Relaxed structures: PtSn4

In PtSn4, a fraction x of the Pt atoms was replaced by Co. Every composition used one cell of 10 atoms with 2 of these sites, and the atoms and the lattice relaxed.

PtSn4 (Ccce), relaxed in N12 (VASP):
{"group": "Ccce", "origin": 2, "cell": {"a": 6.441, "b": 11.343, "c": 6.401}, "sites": [["Pt", "4a", 0, 0.25, 0.25], ["Sn", "16i", 0.1652, 0.1248, 0.5836]]}

CoPtSn8 (C222), relaxed in PBEsol (GPAW):
{"group": "C222", "cell": {"a": 6.311, "b": 11.319, "c": 6.267}, "sites": [["Co", "2d", 0, 0, 0.5], ["Pt", "2b", 0, 0.5, 0], ["Sn", "8l", 0.1633, 0.1265, 0.1794], ["Sn", "8l", 0.1804, 0.3763, 0.6636]]}

CoPtSn8 (C222), relaxed in N12 (VASP):
{"group": "C222", "cell": {"a": 6.315, "b": 11.257, "c": 6.266}, "sites": [["Co", "2d", 0, 0, 0.5], ["Pt", "2b", 0, 0.5, 0], ["Sn", "8l", 0.1607, 0.1261, 0.1809], ["Sn", "8l", 0.1782, 0.3766, 0.6639]]}

CoSn4 (Ccce), relaxed in r2SCAN (VASP):
{"group": "Ccce", "origin": 2, "cell": {"a": 6.168, "b": 11.902, "c": 6.162}, "sites": [["Co", "4a", 0, 0.25, 0.25], ["Sn", "16i", 0.2124, 0.1233, 0.5388]]}

CoSn4 (Ccce), relaxed in N12 (VASP):
{"group": "Ccce", "origin": 2, "cell": {"a": 6.193, "b": 11.359, "c": 6.07}, "sites": [["Co", "4a", 0, 0.25, 0.25], ["Sn", "16i", 0.1782, 0.1254, 0.5667]]}
